Crystal record: GeGaSbTe4 (R3m)

This crystal was built from GeBiSbTe4 (R3m; itself made from GeSb2Te4 by substitution) by replacing Bi by Ga.

The DFT code relaxed the cell in rVV10, with the DFT code's soft PAW datasets, plane waves to 420 eV, Gaussian smearing of 0.1 eV. That geometry also served for r2SCAN.

Computing times, on virtual CPUs of a shared Intel Xeon (Granite Rapids) server
Method | k-points | One run
rVV10 | 10×10×10 | 4.4 min on 2 CPUs
r2SCAN | 10×10×10 | 2.6 min on 2 CPUs
One run is the wall time to compute the 7-atom cell from scratch, at fixed geometry with those k-points, plus any analysis of its bands, orbitals and charges, which differs between methods.

The density of states is a broadened average over interpolated bands, and can be 20% or more from the value at the Fermi level itself. In a related crystal, the density of states at E_F still moved on a denser k-mesh. The geometry comes from the rVV10 functional, which tends to make lattice constants too large, by up to about 3%.

The crystal is trigonal (R3m). Its primitive cell in fractional coordinates:
a, b, c = 4.186, 4.186, 14.091 Å; α, β, γ = 98.54°, 90°, 120°
Ge 0.0008 0.0016 0.0024
Sb 0.8566 0.7131 0.5697
Te 0.5671 0.1342 0.7013
Te 0.4398 0.8796 0.3193
Te 0.706 0.412 0.118
Te 0.2901 0.5802 0.8702
Ga 0.1397 0.2794 0.4191

Property | Method and value
Formation energy (eV/atom) | rVV10 gives −0.032
Volume per atom (Å³) | rVV10 gives 30.10
Density of states at E_F (states/eV per atom) | rVV10 gives 0.66, r2SCAN gives 0.59

It has no band gap in rVV10, and the states at the Fermi level are mainly Te p.